Relaxed structures: NbMoAs2

Films of NbMoAs2 with (100) faces were cut to different thicknesses. Each has the bulk's composition, and bare surfaces. Indices refer to the conventional cell of the ordered crystal (Imm2). On the hexagonal axes of the simpler crystal in which Nb and Mo aren't told apart, (100) is of the type {11-20}. The in-plane lattice was held at the bulk's, and all atoms relaxed.

NbMoAs2 (Imm2), relaxed in LDA (GPAW):
{"group": "Imm2", "cell": {"a": 3.328, "b": 6.723, "c": 5.764}, "sites": [["As", "4d", 0, 0.2531, 0.3334], ["Mo", "2a", 0, 0, 0.0018], ["Nb", "2b", 0, 0.5, 0.998]]}

The (100) surface of NbMoAs2 (Imm2), 5.0 Å film, relaxed in LDA (GPAW):
12
Lattice="5.7641 0 0 0 6.7233 0 0 0 16.3293" pbc="T T F"
As 4.891 1.809 6.193
As 4.891 4.915 6.193
Nb 3.184 0 6.809
Mo 2.983 3.362 7.048
Mo 5.28 0 8.165
As 1.65 1.537 8.165
Nb 5.633 3.362 8.165
As 1.65 5.187 8.165
Mo 2.983 3.362 9.281
Nb 3.184 0 9.521
As 4.891 1.809 10.136
As 4.891 4.915 10.136

The (100) surface of NbMoAs2 (Imm2), 6.7 Å film, relaxed in LDA (GPAW):
16
Lattice="5.7641 0 0 0 6.7233 0 0 0 17.9939" pbc="T T F"
As 4.852 1.634 6.318
As 4.852 5.089 6.318
Nb 2.995 0 6.715
Mo 3.1 3.362 6.959
Nb 5.663 3.362 8.102
Mo 5.653 0 8.202
As 1.813 1.657 8.184
As 1.813 5.066 8.184
As 4.695 1.705 9.81
Mo 2.771 3.362 9.792
As 4.695 5.019 9.81
Nb 2.781 0 9.892
Mo 0.218 0 11.034
Nb 0.113 3.362 11.278
As 1.97 1.727 11.676
As 1.97 4.996 11.676

The (100) surface of NbMoAs2 (Imm2), 8.3 Å film, relaxed in LDA (GPAW):
20
Lattice="5.7641 0 0 0 6.7233 0 0 0 19.6585" pbc="T T F"
As 4.915 1.622 6.275
As 4.915 5.101 6.275
Nb 3.046 0 6.734
Mo 3.182 3.362 6.986
Nb 5.624 3.362 8.127
Mo 5.648 0 8.205
As 1.805 1.673 8.156
As 1.805 5.05 8.156
Nb 2.805 0 9.829
As 4.712 1.666 9.829
Mo 2.749 3.362 9.829
As 4.712 5.057 9.829
Mo 5.648 0 11.454
As 1.805 1.673 11.503
Nb 5.624 3.362 11.532
As 1.805 5.05 11.503
Mo 3.182 3.362 12.673
Nb 3.046 0 12.925
As 4.915 1.622 13.383
As 4.915 5.101 13.383

The (100) surface of NbMoAs2 (Imm2), 10.0 Å film, relaxed in LDA (GPAW):
24
Lattice="5.7641 0 0 0 6.7233 0 0 0 21.3232" pbc="T T F"
As 4.925 1.632 6.278
As 4.925 5.092 6.278
Nb 3.062 0 6.736
Mo 3.158 3.362 6.948
Nb 5.649 3.362 8.104
Mo 5.672 0 8.171
As 1.83 1.682 8.165
As 1.83 5.042 8.165
As 4.731 1.663 9.81
As 4.731 5.06 9.81
Nb 2.811 0 9.855
Mo 2.789 3.362 9.861
Mo 5.671 0 11.462
As 1.849 1.698 11.513
Nb 5.693 3.362 11.468
As 1.849 5.025 11.513
Nb 2.767 0 13.219
As 4.712 1.68 13.158
Mo 2.79 3.362 13.152
As 4.712 5.043 13.158
Mo 0.276 0 14.375
Nb 0.18 3.362 14.587
As 2.043 1.73 15.045
As 2.043 4.993 15.045
